Relaxed structures: Ga6TeSe5

One point defect at a time was put into Ga6TeSe5: Ga vacancy (site 6 of 6); Se-on-Ga antisite (site 6 of 6); Te-on-Se antisite (site 5 of 5). The perfect cell has 36 atoms. Its lattice was held, and the atoms relaxed.

Ga6TeSe5 (Cm), relaxed in PBE+D3(BJ) (GPAW):
{"group": "Cm", "cell": {"a": 16.185, "b": 3.839, "c": 11.961, "beta": 124.55}, "sites": [["Ga", "2a", 0.0665, 0, 0.9841], ["Ga", "2a", 0.0969, 0.5, 0.3473], ["Ga", "2a", 0.2301, 0.5, 0.3092], ["Ga", "2a", 0.267, 0, 0.6868], ["Ga", "2a", 0.4053, 0, 0.6577], ["Ga", "2a", 0.4297, 0.5, 0.0167], ["Se", "2a", 0.0244, 0, 0.7508], ["Se", "2a", 0.092, 0, 0.4775], ["Se", "2a", 0.1852, 0.5, 0.0738], ["Se", "2a", 0.254, 0.5, 0.8099], ["Se", "2a", 0.4199, 0, 0.1426], ["Te", "2a", 0.3649, 0, 0.4098]]}

A neutral Ga vacancy (site 6 of 6) in Ga6TeSe5 (Cm), 36-atom cell, relaxed in PBE+D3(BJ) (GPAW):
35
Lattice="8.0919 5.7583 0.0794 -8.0919 5.7583 -0.0794 1.2126 5.7583 9.8647" pbc="T T T"
Ga -1.358 3.856 0.28
Ga 6.734 5.742 0.359
Se 2.098 5.889 0.615
Se -5.64 7.678 0.624
Se 2.098 9.467 0.615
Se -2.244 5.776 1.446
Se -2.244 9.579 1.446
Se 5.769 7.678 1.581
Ga 1.466 5.775 3.027
Ga -6.477 7.678 2.952
Ga 1.466 9.58 3.027
Ga -0.946 5.708 3.469
Ga -0.946 9.647 3.469
Ga 7.272 7.678 3.572
Te -4.951 9.659 3.784
Te 3.141 11.454 3.863
Te 3.012 7.678 3.999
Se -1.816 7.678 4.755
Se -1.744 11.589 4.881
Se 6.347 9.525 4.96
Ga -5.894 9.671 6.249
Ga 2.198 11.442 6.328
Ga 2.038 7.678 6.466
Ga -0.41 7.678 6.813
Ga 7.894 9.616 6.931
Ga -0.197 11.497 6.851
Se -4.721 11.567 7.347
Se 3.393 13.436 7.266
Se 3.371 9.547 7.426
Se -1.425 9.639 7.992
Se 6.667 11.475 8.071
Se -0.405 13.436 8.503
Ga 2.018 13.436 9.313
Ga -5.823 11.577 9.584
Ga 2.269 9.537 9.663

A neutral Se-on-Ga antisite (site 6 of 6) in Ga6TeSe5 (Cm), 36-atom cell, relaxed in PBE+D3(BJ) (GPAW):
36
Lattice="8.0919 5.7583 0.0794 -8.0919 5.7583 -0.0794 1.2126 5.7583 9.8647" pbc="T T T"
Ga 6.946 5.754 0.128
Ga -1.394 3.818 0.192
Se 2.46 5.752 0.742
Se -5.639 7.779 0.671
Se 2.72 9.795 0.812
Se -0.571 7.625 0.871
Se -2.048 9.489 1.263
Se 5.817 7.53 1.439
Se -2.577 5.517 1.489
Ga 1.455 5.779 3.03
Ga -6.543 7.685 2.982
Ga 1.625 9.647 3.06
Ga -0.981 5.665 3.366
Ga -0.791 9.637 3.443
Ga 7.213 7.646 3.515
Te -5.079 9.638 3.949
Te 3.023 7.659 4.025
Te 3.061 11.569 4.136
Se -1.802 7.683 4.627
Se -1.85 11.491 4.686
Se 6.223 9.538 4.791
Ga -6.153 9.633 6.39
Ga 1.999 7.7 6.469
Ga 1.896 11.549 6.533
Ga -0.445 7.666 6.721
Ga -0.556 11.622 6.845
Ga 7.582 9.459 6.878
Se -4.772 11.533 7.268
Se 3.322 13.477 7.327
Se 3.226 9.636 7.432
Se -1.503 9.566 7.941
Se 6.646 11.498 8.025
Se -1.611 13.442 7.991
Ga -5.589 11.582 9.581
Ga 2.267 9.637 9.708
Ga 2.809 13.641 9.675

A neutral Te-on-Se antisite (site 5 of 5) in Ga6TeSe5 (Cm), 36-atom cell, relaxed in PBE+D3(BJ) (GPAW):
36
Lattice="8.0919 5.7583 0.0794 -8.0919 5.7583 -0.0794 1.2126 5.7583 9.8647" pbc="T T T"
Ga -1.254 3.771 0.107
Ga -1.254 7.745 0.107
Ga 6.86 5.758 0.226
Se -5.597 7.683 0.674
Se 2.449 5.758 0.753
Se 2.495 9.592 0.753
Te -2.442 5.758 1.395
Se -2.277 9.628 1.378
Se 5.815 7.647 1.457
Ga -6.494 7.688 2.984
Ga 1.606 5.758 3.083
Ga 1.597 9.587 3.063
Ga -0.818 9.59 3.41
Ga -0.801 5.758 3.479
Ga 7.273 7.685 3.49
Te -4.985 9.594 3.985
Te 3.107 7.681 4.064
Te 3.051 11.517 4.102
Se -1.791 7.685 4.708
Se -1.778 11.517 4.684
Se 6.301 9.589 4.787
Ga -6.035 9.595 6.419
Ga 2.057 7.68 6.498
Ga 2.019 11.517 6.535
Ga -0.382 7.677 6.756
Ga 7.71 9.598 6.835
Ga -0.416 11.517 6.781
Se -4.747 11.517 7.348
Se 3.339 9.603 7.428
Se 3.339 13.43 7.428
Se -1.475 9.571 7.939
Se -1.475 13.462 7.939
Se 6.653 11.517 8.038
Ga -5.676 11.517 9.635
Ga 2.392 9.581 9.705
Ga 2.392 13.452 9.705
